Relaxed structures: MgYIr2Ga2

In MgYIr2Ga2, every Ir atom was replaced by Ni, Cu or Au. Each began in the structure of MgYIr2Ga2, and the atoms and the lattice relaxed within its symmetry.

MgYIr2Ga2 (P-3m1), relaxed in PBEsol (our DFT code):
{"group": "P-3m1", "cell": {"a": 4.317, "c": 6.401}, "sites": [["Ga", "2d", "1/3", "2/3", 0.7245], ["Ir", "2d", "1/3", "2/3", 0.3176], ["Mg", "1b", 0, 0, 0.5], ["Y", "1a", 0, 0, 0]]}

MgYIr2Ga2 (P-3m1), relaxed in rev-vdW-DF2 (VASP):
{"group": "P-3m1", "cell": {"a": 4.342, "c": 6.48}, "sites": [["Ga", "2d", "1/3", "2/3", 0.7126], ["Ir", "2d", "1/3", "2/3", 0.2966], ["Mg", "1b", 0, 0, 0.5], ["Y", "1a", 0, 0, 0]]}

MgYIr2Ga2 (P-3m1), relaxed in vdW-DF3-opt2 (Quantum ESPRESSO):
{"group": "P-3m1", "cell": {"a": 4.334, "c": 6.469}, "sites": [["Ga", "2d", "1/3", "2/3", 0.7123], ["Ir", "2d", "1/3", "2/3", 0.2952], ["Mg", "1b", 0, 0, 0.5], ["Y", "1a", 0, 0, 0]]}

MgYIr2Ga2 (P-3m1), relaxed in r2SCAN+rVV10 (our DFT code):
{"group": "P-3m1", "cell": {"a": 4.306, "c": 6.503}, "sites": [["Ga", "2d", "1/3", "2/3", 0.721], ["Ir", "2d", "1/3", "2/3", 0.3221], ["Mg", "1b", 0, 0, 0.5], ["Y", "1a", 0, 0, 0]]}

MgYIr2Ga2 (P-3m1), relaxed in HSE06 (our DFT code):
{"group": "P-3m1", "cell": {"a": 4.318, "c": 6.518}, "sites": [["Ga", "2d", "1/3", "2/3", 0.7221], ["Ir", "2d", "1/3", "2/3", 0.3261], ["Mg", "1b", 0, 0, 0.5], ["Y", "1a", 0, 0, 0]]}

MgYNi2Ga2 (P-3m1), relaxed in PBEsol (our DFT code):
{"group": "P-3m1", "cell": {"a": 4.164, "c": 6.489}, "sites": [["Ga", "2d", "1/3", "2/3", 0.711], ["Mg", "1b", 0, 0, 0.5], ["Ni", "2d", "1/3", "2/3", 0.3053], ["Y", "1a", 0, 0, 0]]}

MgYNi2Ga2 (P-3m1), relaxed in rev-vdW-DF2 (VASP):
{"group": "P-3m1", "cell": {"a": 4.189, "c": 6.534}, "sites": [["Ga", "2d", "1/3", "2/3", 0.7121], ["Mg", "1b", 0, 0, 0.5], ["Ni", "2d", "1/3", "2/3", 0.3023], ["Y", "1a", 0, 0, 0]]}

MgYNi2Ga2 (P-3m1), relaxed in vdW-DF3-opt2 (Quantum ESPRESSO):
{"group": "P-3m1", "cell": {"a": 4.176, "c": 6.518}, "sites": [["Ga", "2d", "1/3", "2/3", 0.7125], ["Mg", "1b", 0, 0, 0.5], ["Ni", "2d", "1/3", "2/3", 0.302], ["Y", "1a", 0, 0, 0]]}

MgYNi2Ga2 (P-3m1), relaxed in r2SCAN+rVV10 (our DFT code):
{"group": "P-3m1", "cell": {"a": 4.16, "c": 6.567}, "sites": [["Ga", "2d", "1/3", "2/3", 0.7086], ["Mg", "1b", 0, 0, 0.5], ["Ni", "2d", "1/3", "2/3", 0.3116], ["Y", "1a", 0, 0, 0]]}

MgYNi2Ga2 (P-3m1), relaxed in HSE06 (our DFT code):
{"group": "P-3m1", "cell": {"a": 4.178, "c": 6.653}, "sites": [["Ga", "2d", "1/3", "2/3", 0.7069], ["Mg", "1b", 0, 0, 0.5], ["Ni", "2d", "1/3", "2/3", 0.3146], ["Y", "1a", 0, 0, 0]]}

MgYCu2Ga2 (P-3m1), relaxed in PBEsol (our DFT code):
{"group": "P-3m1", "cell": {"a": 4.2, "c": 6.679}, "sites": [["Cu", "2d", "1/3", "2/3", 0.2987], ["Ga", "2d", "1/3", "2/3", 0.7231], ["Mg", "1b", 0, 0, 0.5], ["Y", "1a", 0, 0, 0]]}

MgYCu2Ga2 (P-3m1), relaxed in rev-vdW-DF2 (VASP):
{"group": "P-3m1", "cell": {"a": 4.231, "c": 6.734}, "sites": [["Cu", "2d", "1/3", "2/3", 0.2978], ["Ga", "2d", "1/3", "2/3", 0.7261], ["Mg", "1b", 0, 0, 0.5], ["Y", "1a", 0, 0, 0]]}

MgYCu2Ga2 (P-3m1), relaxed in vdW-DF3-opt2 (Quantum ESPRESSO):
{"group": "P-3m1", "cell": {"a": 4.212, "c": 6.699}, "sites": [["Cu", "2d", "1/3", "2/3", 0.2966], ["Ga", "2d", "1/3", "2/3", 0.7258], ["Mg", "1b", 0, 0, 0.5], ["Y", "1a", 0, 0, 0]]}

MgYCu2Ga2 (P-3m1), relaxed in r2SCAN+rVV10 (our DFT code):
{"group": "P-3m1", "cell": {"a": 4.202, "c": 6.735}, "sites": [["Cu", "2d", "1/3", "2/3", 0.3032], ["Ga", "2d", "1/3", "2/3", 0.7192], ["Mg", "1b", 0, 0, 0.5], ["Y", "1a", 0, 0, 0]]}

MgYCu2Ga2 (P-3m1), relaxed in HSE06 (our DFT code):
{"group": "P-3m1", "cell": {"a": 4.26, "c": 6.77}, "sites": [["Cu", "2d", "1/3", "2/3", 0.3037], ["Ga", "2d", "1/3", "2/3", 0.7215], ["Mg", "1b", 0, 0, 0.5], ["Y", "1a", 0, 0, 0]]}

MgYAu2Ga2 (P-3m1), relaxed in PBEsol (our DFT code):
{"group": "P-3m1", "cell": {"a": 4.429, "c": 6.636}, "sites": [["Au", "2d", "1/3", "2/3", 0.2769], ["Ga", "2d", "1/3", "2/3", 0.7316], ["Mg", "1b", 0, 0, 0.5], ["Y", "1a", 0, 0, 0]]}

MgYAu2Ga2 (P-3m1), relaxed in rev-vdW-DF2 (VASP):
{"group": "P-3m1", "cell": {"a": 4.462, "c": 6.672}, "sites": [["Au", "2d", "1/3", "2/3", 0.2763], ["Ga", "2d", "1/3", "2/3", 0.7348], ["Mg", "1b", 0, 0, 0.5], ["Y", "1a", 0, 0, 0]]}

MgYAu2Ga2 (P-3m1), relaxed in vdW-DF3-opt2 (Quantum ESPRESSO):
{"group": "P-3m1", "cell": {"a": 4.46, "c": 6.651}, "sites": [["Au", "2d", "1/3", "2/3", 0.276], ["Ga", "2d", "1/3", "2/3", 0.737], ["Mg", "1b", 0, 0, 0.5], ["Y", "1a", 0, 0, 0]]}

MgYAu2Ga2 (P-3m1), relaxed in r2SCAN+rVV10 (our DFT code):
{"group": "P-3m1", "cell": {"a": 4.409, "c": 6.783}, "sites": [["Au", "2d", "1/3", "2/3", 0.2823], ["Ga", "2d", "1/3", "2/3", 0.7236], ["Mg", "1b", 0, 0, 0.5], ["Y", "1a", 0, 0, 0]]}

MgYAu2Ga2 (P-3m1), relaxed in HSE06 (our DFT code):
{"group": "P-3m1", "cell": {"a": 4.45, "c": 6.79}, "sites": [["Au", "2d", "1/3", "2/3", 0.2785], ["Ga", "2d", "1/3", "2/3", 0.7262], ["Mg", "1b", 0, 0, 0.5], ["Y", "1a", 0, 0, 0]]}

MgYCu2Ga2 (P-3m1), held on the lattice of MgYIr2Ga2, relaxed in r2SCAN (our DFT code):
{"group": "P-3m1", "cell": {"a": 4.316, "c": 6.547}, "sites": [["Cu", "2d", "1/3", "2/3", 0.2995], ["Ga", "2d", "1/3", "2/3", 0.7217], ["Mg", "1b", 0, 0, 0.5], ["Y", "1a", 0, 0, 0]]}

MgYCu2Ga2 (P-3m1), held on the lattice of MgYIr2Ga2, relaxed in PBEsol (our DFT code):
{"group": "P-3m1", "cell": {"a": 4.317, "c": 6.401}, "sites": [["Cu", "2d", "1/3", "2/3", 0.2875], ["Ga", "2d", "1/3", "2/3", 0.7289], ["Mg", "1b", 0, 0, 0.5], ["Y", "1a", 0, 0, 0]]}

MgYCu2Ga2 (P-3m1), held on the lattice of MgYIr2Ga2, relaxed in rev-vdW-DF2 (VASP):
{"group": "P-3m1", "cell": {"a": 4.342, "c": 6.48}, "sites": [["Cu", "2d", "1/3", "2/3", 0.2878], ["Ga", "2d", "1/3", "2/3", 0.7312], ["Mg", "1b", 0, 0, 0.5], ["Y", "1a", 0, 0, 0]]}

MgYCu2Ga2 (P-3m1), held on the lattice of MgYIr2Ga2, relaxed in vdW-DF3-opt2 (Quantum ESPRESSO):
{"group": "P-3m1", "cell": {"a": 4.335, "c": 6.465}, "sites": [["Cu", "2d", "1/3", "2/3", 0.2865], ["Ga", "2d", "1/3", "2/3", 0.7309], ["Mg", "1b", 0, 0, 0.5], ["Y", "1a", 0, 0, 0]]}

MgYCu2Ga2 (P-3m1), held on the lattice of MgYIr2Ga2, relaxed in r2SCAN+rVV10 (our DFT code):
{"group": "P-3m1", "cell": {"a": 4.306, "c": 6.502}, "sites": [["Cu", "2d", "1/3", "2/3", 0.2988], ["Ga", "2d", "1/3", "2/3", 0.7221], ["Mg", "1b", 0, 0, 0.5], ["Y", "1a", 0, 0, 0]]}

MgYCu2Ga2 (P-3m1), held on the lattice of MgYIr2Ga2, relaxed in HSE06 (our DFT code):
{"group": "P-3m1", "cell": {"a": 4.318, "c": 6.517}, "sites": [["Cu", "2d", "1/3", "2/3", 0.2955], ["Ga", "2d", "1/3", "2/3", 0.726], ["Mg", "1b", 0, 0, 0.5], ["Y", "1a", 0, 0, 0]]}
